Crystal record: Ho6Ni2Sn (Immm)

The starting structure is Materials Project mp-1189081.

VASP relaxed the atoms and the lattice in PBE, with PBE PAW potentials (Ni_pv, Sn_d, Ho_3), a 520 eV cutoff, Gaussian smearing of 0.1 eV and 4×4×4 k-points along the computed cell's own vectors. The spins are collinear and spin–orbit coupling is left out, so no moment has an orbital part. An atom's moment is the part within a sphere round it, so the atoms' moments needn't add up to the cell's.

Computing times, on virtual CPUs of a shared Intel Xeon server
Method | k-points | Work | Runs | Total CPU time
PBE (VASP) | 4×4×4 | 1 cell of 18 atoms, relaxed | 5 | 8.3 h
A total includes any relaxation, mostly from another method's geometry, and further runs for band edges, spin states, other properties or references, whose cells and meshes can differ.

The 4f electrons of Ho are frozen in the core, as in Ho³⁺, so no computed moment includes theirs. By Hund's rules the free ion has 10 μB, from spin and orbit together, and a crystal's field can lower that. The PBE formation energy is against the pure elements, each relaxed by the same method, and has no fitted corrections. In a test on known compounds, such values lay typically 0.05 eV per atom from measured enthalpies, and over 0.18 in one case of ten. It doesn't show whether the crystal is stable against other compounds.

Property | Method and value
Net spin moment of the 18-atom cell, without the 4f electrons of Ho | PBE gives 0.00 μB
Formation energy | PBE gives −0.420 eV/atom
Volume | PBE gives 25.01 Å³ per atom

In PBE the state given has no atom with a moment of 0.1 μB or more, and no gap or one of under 0.1 eV. Its spins started with sizes of 1.5 μB on Ni. The crystal was first relaxed from a start with parallel spins, and two other patterns of signs were then tried at that geometry. Both ended with much the same moments as the first. An order that wasn't tried may lie lower. The relaxation kept the symmetry of the atoms and their starting spins. Any distortions of under 0.02 Å were then averaged out.

The crystal is orthorhombic, Immm (No. 71), with a = 9.228 Å, b = 9.646 Å, c = 10.115 Å. These and the sites are of the conventional cell, and the computed one has 18 atoms.

Element | Site | Position | Spin moment in PBE, without the 4f electrons of Ho (μB)
Ni | 4g | 0, 0.3499, 0 | 0.00
Ni | 4j | 1/2, 0, 0.1232 | 0.00
Sn | 2c | 0, 0, 1/2 | 0.00
Sn | 2a | 0, 0, 0 | 0.00
Ho | 8l | 0, 0.2042, 0.2329 | 0.00
Ho | 8n | 0.2921, 0.1824, 0 | 0.00
Ho | 8m | 0.3094, 0, 0.3255 | 0.00